Crystal record: PdPtNiGa (P4/nmm)

This crystal was modelled from Pt2NiGa (I4/mmm) by making a 1 + 1 superlattice of Pt and Au (001) planes, then replacing Au by Pd.

Structure relaxed by PBEsol in our DFT code. Relaxed separately: the hybrid HSE06 (our DFT code), the machine-learned potential MACE-MPA-0 and the hybrid HISS (our DFT code).

Computing times, on virtual CPUs of a shared AMD EPYC server
Method | k-points | One run
PBEsol (our DFT code) | 9×9×5 | 33 s on 1 CPU
r2SCAN (GPAW) | 9×9×5 | not given
mBEEF (VASP) | 9×9×5 | not given
HISS (our DFT code) | 7×7×4 | 78 s on 4 CPUs
HSE06 (our DFT code) | 7×7×4 | 63 s on 4 CPUs
MACE-MPA-0 | n/a | under 1 s on 1 CPU
One run is the wall time to compute the 8-atom cell from scratch, at fixed geometry with those k-points, plus any analysis of its bands, orbitals and charges, which differs between methods.

A machine-learned potential finds that this structure, once disturbed, distorts and gains at least 8 meV per atom. The properties listed below are for a state with no moment on Ni. HSE06 tends to make a metal's bands too wide and its moments too large, so a GGA is often nearer to measurement. HISS tends to make a metal's bands too wide and its moments too large, so a GGA is often nearer to measurement. HISS is a doubly range-separated hybrid on PBE, with exact exchange only at middle range. The density of states is a broadened average over interpolated bands, and can be 20% or more from the value at the Fermi level itself.

The crystal is tetragonal (P4/nmm). Its primitive cell in POSCAR format:
PdPtNiGa
1.0
0 -3.9385 0
-3.9385 0 0
0 0 -6.9024
Ni Ga Pd Pt
2 2 2 2
Direct
0 0 0.0001
0.5 0.5 0.4999
0.5 0.5 0.9962
0 0 0.5038
0.5 0 0.75
0 0.5 0.75
0 0.5 0.25
0.5 0 0.25

Property | Method and value
Formation energy (eV/atom) | PBEsol gives −0.434, HSE06 gives −0.525, MACE-MPA-0 gives −0.425
Volume per atom (Å³) | PBEsol gives 13.38, HSE06 gives 13.55, MACE-MPA-0 gives 13.90, HISS gives 13.40
Bulk modulus (GPa) | MACE-MPA-0 gives 182
Density of states at E_F (states/eV per atom) | PBEsol gives 0.87, HSE06 gives 0.40, HISS gives 0.35
Highest phonon at Γ (cm⁻¹) | PBEsol gives 231, HSE06 gives 228, MACE-MPA-0 gives 210

It has no band gap in PBEsol. It has none in HISS or HSE06 either.

At 0 K, PBEsol finds no imaginary vibration at the zone centre, though MACE-MPA-0 finds it unstable, with imaginary vibration in a supercell of 32 atoms (down to 38i cm⁻¹).